Tetragonal CuAg2Pd from first principles

This crystal was modelled from AuAg2In (Immm) by replacing Au by Cu, then replacing In by Pd.

Method
Structure relaxed by r2SCAN in our DFT code. Also run on that structure: RPA@r2SCAN (VASP). Relaxed separately: the hybrid HSE06 (our DFT code) and PBEsol (our DFT code).

Computing times, on virtual CPUs of a shared AMD EPYC server
Method | k-points | One run
r2SCAN (our DFT code) | 12×12×12 | 51 s on 1 CPU
PBEsol (our DFT code) | 12×12×12 | 27 s on 1 CPU
r2SCAN (our DFT code, second run) | 12×12×12 | 26 s on 1 CPU
TM (VASP) | 12×12×12 | not given
HSE06 (our DFT code) | 10×10×10 | 26 s on 8 CPUs
RPA@r2SCAN (VASP) | n/a | not given
One run is the wall time to compute the 4-atom cell from scratch, at fixed geometry with those k-points, plus any analysis of its bands, orbitals and charges, which differs between methods. The RPA's time for a cell covers about twenty starts of its program, on the primitive cell and several k-meshes, which count as one run.

The RPA's numerical error is about 5 meV per atom in a crystal with a clear gap and 15 in one without, or at times three times that, so it doesn't resolve smaller differences. HSE06 tends to make a metal's bands too wide and its moments too large, so a GGA is often nearer to measurement. The density of states is a broadened average over interpolated bands, and can be 20% or more from the value at the Fermi level itself.

Properties
Property | Method and value
Formation energy (eV/atom) | r2SCAN gives −0.009, HSE06 gives −0.070, PBEsol gives 0.001, RPA@r2SCAN gives −0.038
Volume per atom (Å³) | r2SCAN gives 15.25, HSE06 gives 15.62, PBEsol gives 14.83
Bulk modulus (GPa) | HSE06 gives 114, PBEsol gives 148
Density of states at E_F (states/eV per atom) | r2SCAN gives 0.28, HSE06 gives 0.24, PBEsol gives 0.30
Shear modulus (GPa) | HSE06 gives 34, PBEsol gives 40
Debye temperature from elasticity (K) | HSE06 gives 244, PBEsol gives 263
Highest phonon at Γ (cm⁻¹) | r2SCAN gives 199, HSE06 gives 190, PBEsol gives 211

It has no band gap in r2SCAN. It has none in HSE06 either.

Stability
At 0 K, r2SCAN finds no imaginary vibration at the zone centre.

Structure
The crystal is tetragonal (I4/mmm). Its primitive cell in JSON:
{"lattice_angstrom": [[-1.969, 1.969, 3.934], [1.969, -1.969, 3.934], [1.969, 1.969, -3.934]], "species": ["Ag", "Ag", "Pd", "Cu"], "fractional": [[0.25, 0.25, 0.0], [0.75, 0.75, 0.0], [0.5, 0.0, 0.5], [0.0, 0.5, 0.5]]}